Computed properties of HgZn5Se6 (Pm)

The starting structure is that of ZnSe (F-43m), with 1/6 of the Zn replaced by Hg in one ordered arrangement.

r2SCAN: meta-GGA DFT (VASP), gave the structure
PBEsol: plane-wave DFT (VASP), relaxed for itself
PET-OMat-S: machine-learned potential, relaxed for itself

Computing times, on virtual CPUs of a shared Intel Xeon server
Method | k-points | One run
r2SCAN (VASP) | 3×6×3 | not given
r2SCAN (GPAW) | 3×6×3 | 9.8 min on 8 CPUs
PBEsol (VASP) | 3×6×3 | not given
r2SCAN+D3(BJ) (GPAW) | 3×6×3 | 14 min on 6 CPUs
PET-OMat-S | n/a | under 1 s on 1 CPU
One run is the wall time to compute the 12-atom cell from scratch, at fixed geometry with those k-points, plus any analysis of its bands, orbitals and charges, which differs between methods.

The crystal is monoclinic (Pm). Its primitive cell in POSCAR format:
HgZn5Se6
1.0
-7.0474 0 -0.0076
0 -4.0584 0
0.0107 0 9.9749
Zn Se Hg
5 6 1
Direct
0.9985 0 0.9997
0.5042 0.5 0.9905
0.6709 0 0.6656
0.8337 0.5 0.3333
0.1606 0.5 0.6748
0.1656 0.5 0.9218
0.6705 0 0.9113
0.8337 0.5 0.5811
0.9816 0 0.2454
0.3316 0 0.6028
0.5187 0.5 0.2352
0.3306 0 0.3386

Zn has 4 Se at 2.42 to 2.48 Å; Hg has 4 Se at 2.63 to 2.64 Å.

Property | Method and value
Formation energy (eV/atom) | r2SCAN gives −0.731, PBEsol gives −0.574, PET-OMat-S gives −0.612
Bulk modulus (GPa) | PBEsol gives 62, PET-OMat-S gives 53
Shear modulus (GPa) | PBEsol gives 25, PET-OMat-S gives 24

Local-orbital optB88-vdW in the program CP2K has no result, as it failed a test of convergence.

At 0 K, PBEsol finds no imaginary vibration at the zone centre.